Relaxed structures: SrCo2ZrO6

In SrCo2ZrO6 at 12 GPa, every Co atom was replaced by Mn, Fe or Ni. Each began in the structure of SrCo2ZrO6, and the atoms and the lattice relaxed at 12 GPa within its symmetry.

SrMn2ZrO6 (P4/mmm), at 12 GPa, spin-polarized, relaxed in PBEsol (GPAW):
{"group": "P4/mmm", "cell": {"a": 3.655, "c": 7.379}, "sites": [["Mn", "2h", 0.5, 0.5, 0.2485], ["O", "1c", 0.5, 0.5, 0], ["O", "1d", 0.5, 0.5, 0.5], ["O", "4i", 0, 0.5, 0.2145], ["Sr", "1b", 0, 0, 0.5], ["Zr", "1a", 0, 0, 0]]}

SrFe2ZrO6 (P4/mmm), at 12 GPa, spin-polarized, relaxed in PBEsol (GPAW):
{"group": "P4/mmm", "cell": {"a": 3.638, "c": 7.334}, "sites": [["Fe", "2h", 0.5, 0.5, 0.2519], ["O", "1c", 0.5, 0.5, 0], ["O", "1d", 0.5, 0.5, 0.5], ["O", "4i", 0, 0.5, 0.2097], ["Sr", "1b", 0, 0, 0.5], ["Zr", "1a", 0, 0, 0]]}

SrNi2ZrO6 (P4/mmm), at 12 GPa, relaxed in PBEsol (GPAW):
{"group": "P4/mmm", "cell": {"a": 3.597, "c": 7.465}, "sites": [["Ni", "2h", 0.5, 0.5, 0.2488], ["O", "1c", 0.5, 0.5, 0], ["O", "1d", 0.5, 0.5, 0.5], ["O", "4i", 0, 0.5, 0.2058], ["Sr", "1b", 0, 0, 0.5], ["Zr", "1a", 0, 0, 0]]}
